Relaxed structures: V2Se3

In V2Se3, one V atom in 12 (site 2 of 3) was replaced by Ti or Mn. All runs used one cell of 30 atoms, in which the atoms and the lattice relaxed.

V2Se3 (Cm), relaxed in r2SCAN:
{"group": "Cm", "cell": {"a": 6.118, "b": 10.524, "c": 6.312, "beta": 110.99}, "sites": [["Se", "2a", 0.1199, 0.5, 0.6765], ["Se", "2a", 0.1669, 0, 0.2466], ["Se", "4b", 0.1493, 0.1544, 0.7644], ["Se", "4b", 0.1573, 0.3212, 0.2373], ["V", "2a", 0.3869, 0.5, 0.4336], ["V", "2a", 0.4903, 0, 0.9947], ["V", "4b", 0.3629, 0.3723, 0.9824]]}

V2Se3 (Cm), relaxed in r2SCAN+rVV10:
{"group": "Cm", "cell": {"a": 6.074, "b": 10.451, "c": 6.263, "beta": 110.73}, "sites": [["Se", "2a", 0.0784, 0.5, 0.7551], ["Se", "2a", 0.1299, 0, 0.3247], ["Se", "4b", 0.0902, 0.1804, 0.76], ["Se", "4b", 0.097, 0.3448, 0.2378], ["V", "2a", 0.2582, 0, 0.0028], ["V", "2a", 0.36, 0.5, 0.5654], ["V", "4b", 0.3848, 0.3713, 0.0183]]}

V2Se3 (Cm), relaxed in r2SCAN50:
{"group": "Cm", "cell": {"a": 6.108, "b": 10.434, "c": 6.43, "beta": 109.36}, "sites": [["Se", "2a", 0.1022, 0.5, 0.7602], ["Se", "2a", 0.1281, 0, 0.3214], ["Se", "4b", 0.0889, 0.3421, 0.2301], ["Se", "4b", 0.0926, 0.17, 0.7783], ["V", "2a", 0.2663, 0, 0.0211], ["V", "2a", 0.3377, 0.5, 0.5086], ["V", "4b", 0.3865, 0.3746, 0.0261]]}

Ti substituting for V (site 2 of 3) in V2Se3 (Cm), 1 in 12, spin-polarized, relaxed in r2SCAN:
30
Lattice="5.133 -1.9731 6.0322 -4.2583 3.4698 6.0378 -4.3278 -7.4737 6.1487" pbc="T T T"
V 0.511 -1.855 3.232
Se -0.564 -3.713 4.704
Se 2.589 -2.032 4.672
Se -0.674 -0.141 4.674
V 1.409 -0.309 6.016
V 4.878 -1.923 6.098
V -1.716 1.899 6.102
V -1.759 -5.776 6.186
V 1.378 -3.574 6.255
V -1.408 -1.96 6.257
Se 0.407 -5.563 7.52
Se -2.65 -3.792 7.522
Se 3.705 -3.722 7.502
Se -2.692 -0.015 7.506
Se -2.706 -7.411 7.824
Se 0.485 -1.906 7.816
V -0.702 -3.955 9.178
Se 1.422 -0.291 10.628
Se 1.343 -7.539 10.735
Se -4.827 -3.963 10.739
Se -1.735 -5.739 10.776
Se 1.369 -3.94 10.813
Se -1.717 -2.151 10.815
V 0.205 -5.561 12.337
V -2.543 -3.968 12.339
V 0.218 -2.371 12.367
Se -0.786 -7.543 13.634
Se -3.769 -5.813 13.636
Se -0.696 -3.949 13.986
Ti -1.856 -5.952 15.515

Ti substituting for V (site 2 of 3) in V2Se3 (Cm), 1 in 12, spin-polarized, relaxed in PBEsol:
30
Lattice="4.9171 -1.827 5.7878 -4.0244 3.3552 5.7931 -4.0695 -7.0276 5.7995" pbc="T T T"
V 0.491 -1.759 3.307
Se -0.583 -3.614 4.41
Se 2.63 -1.846 4.384
Se -0.646 0.053 4.386
V -1.752 -5.633 5.841
V 1.24 -0.469 5.79
V -4.106 -6.991 5.879
V 1.27 -3.171 5.881
V -1.119 -1.787 5.882
Se 0.381 -5.173 7.218
Se -2.413 -3.554 7.22
Se 3.562 -3.546 7.197
Se -2.582 0.016 7.201
Se -2.518 -6.956 7.66
Se 0.479 -1.785 7.651
V -0.576 -3.606 9.135
Se 1.28 -6.952 10.193
Se -1.653 -5.466 10.216
Se -4.4 -3.66 10.197
Se 1.567 -3.682 10.203
Se -1.705 -1.785 10.205
Se 1.36 -0.267 10.178
V 0.213 -2.249 11.582
V -5.785 -4.995 11.671
V 0.194 -5.013 11.692
V -2.177 -3.639 11.694
Se -0.661 -7.073 12.958
Se -3.538 -5.405 12.96
Se -0.525 -3.524 13.434
Ti -1.627 -5.426 14.71

Ti substituting for V (site 2 of 3) in V2Se3 (Cm), 1 in 12, spin-polarized, relaxed in r2SCAN+rVV10:
30
Lattice="5.1143 -1.9464 5.9855 -4.2259 3.4668 5.9911 -4.2888 -7.4062 6.0703" pbc="T T T"
V 0.513 -1.838 3.208
Se 2.597 -2.012 4.621
Se -0.672 -0.117 4.623
Se -0.562 -3.693 4.664
V 1.42 -0.276 5.941
V -1.74 -5.729 6.097
V 4.865 -1.894 6.061
V -1.697 1.909 6.065
V 1.377 -3.537 6.212
V -1.388 -1.934 6.214
Se 0.415 -5.53 7.456
Se -2.638 -3.76 7.457
Se 3.682 -3.684 7.458
Se -2.66 -0.008 7.462
Se -2.671 -7.336 7.76
Se 0.506 -1.855 7.768
V -0.667 -3.88 9.066
Se 1.344 -7.448 10.613
Se -4.761 -3.909 10.617
Se 1.422 -0.276 10.558
Se -1.705 -5.672 10.651
Se 1.4 -3.884 10.689
Se -1.697 -2.09 10.691
V 0.226 -5.486 12.217
V -2.502 -3.905 12.219
V 0.248 -2.305 12.235
Se -0.756 -7.467 13.511
Se -3.732 -5.742 13.513
Se -0.662 -3.876 13.869
Ti -1.816 -5.869 15.358

Mn substituting for V (site 2 of 3) in V2Se3 (Cm), 1 in 12, spin-polarized, relaxed in r2SCAN:
30
Lattice="5.1383 -1.9684 6.1107 -4.2568 3.4767 6.1164 -4.2788 -7.3892 6.2036" pbc="T T T"
V 0.388 -2.069 3.387
Se 2.608 -1.838 4.68
Se -0.514 -0.029 4.682
Se -0.57 -3.724 4.872
V 1.602 -3.512 6.169
V -1.464 -1.734 6.171
V 4.838 -1.98 6.287
V 1.421 -0.29 6.288
V -1.744 1.835 6.291
V -1.77 -5.795 6.44
Se 0.467 -5.412 7.608
Se 3.689 -3.827 7.634
Se -2.547 -3.665 7.61
Se -2.774 -0.081 7.638
Se 0.469 -1.935 7.783
Se -2.706 -7.412 8.011
V -0.613 -3.803 9.374
Se 1.466 -3.945 10.834
Se -1.769 -2.071 10.836
Se -1.669 -5.626 10.884
Se 1.418 -0.299 10.87
Se 1.434 -7.523 11.008
Se -4.858 -3.877 11.012
V 0.261 -2.298 12.243
V 0.285 -5.505 12.427
V -2.533 -3.871 12.429
Se -0.672 -7.466 13.763
Se -3.758 -5.678 13.764
Se -0.64 -3.855 14.004
Mn -1.811 -5.877 15.504

Mn substituting for V (site 2 of 3) in V2Se3 (Cm), 1 in 12, spin-polarized, relaxed in PBEsol:
30
Lattice="4.8933 -1.8488 5.8865 -4.0314 3.3237 5.8918 -4.0829 -7.0509 5.9471" pbc="T T T"
V 0.467 -1.797 3.546
Se 2.652 -1.814 4.371
Se -0.634 0.091 4.373
Se -0.572 -3.59 4.7
V 1.249 -0.45 5.839
V 1.455 -3.152 5.999
V 4.48 -2.025 5.982
V -1.199 -1.614 6
V -1.725 1.571 5.986
V -1.752 -5.628 6.218
Se 0.431 -5.157 7.364
Se -2.427 -3.501 7.366
Se 3.455 -3.623 7.514
Se -2.6 -0.114 7.518
Se -2.67 -7.214 7.707
Se 0.463 -1.808 7.712
V -0.603 -3.649 9.309
Se 1.356 -0.269 10.265
Se -1.687 -5.521 10.354
Se 1.544 -3.684 10.41
Se -1.7 -1.803 10.412
Se 1.322 -7.106 10.571
Se -4.559 -3.698 10.574
V 0.151 -5.041 11.826
V -2.184 -3.688 11.828
V 0.311 -2.073 11.78
Se -0.67 -7.08 13.149
Se -3.543 -5.415 13.151
Se -0.538 -3.54 13.557
Mn -1.631 -5.427 14.787

Mn substituting for V (site 2 of 3) in V2Se3 (Cm), 1 in 12, spin-polarized, relaxed in r2SCAN+rVV10:
30
Lattice="5.1205 -1.9443 6.0553 -4.2271 3.4733 6.0609 -4.2431 -7.3275 6.1204" pbc="T T T"
V 0.393 -2.047 3.349
Se 2.619 -1.812 4.61
Se -0.509 0 4.612
Se -0.565 -3.701 4.831
V 1.61 -3.467 6.11
V -1.442 -1.699 6.112
V 4.823 -1.959 6.219
V 1.431 -0.258 6.215
V -1.73 1.839 6.223
V -1.745 -5.739 6.332
Se 0.475 -5.375 7.54
Se -2.532 -3.632 7.542
Se 3.674 -3.796 7.573
Se -2.752 -0.072 7.577
Se 0.483 -1.896 7.724
Se -2.676 -7.348 7.917
V -0.597 -3.761 9.282
Se 1.49 -3.893 10.708
Se -1.747 -2.017 10.71
Se -1.65 -5.58 10.773
Se 1.421 -0.282 10.751
Se 1.434 -7.434 10.862
Se -4.791 -3.826 10.866
V 0.276 -2.258 12.12
V 0.309 -5.439 12.308
V -2.5 -3.811 12.31
Se -0.64 -7.404 13.631
Se -3.732 -5.612 13.633
Se -0.614 -3.795 13.891
Mn -1.774 -5.798 15.336
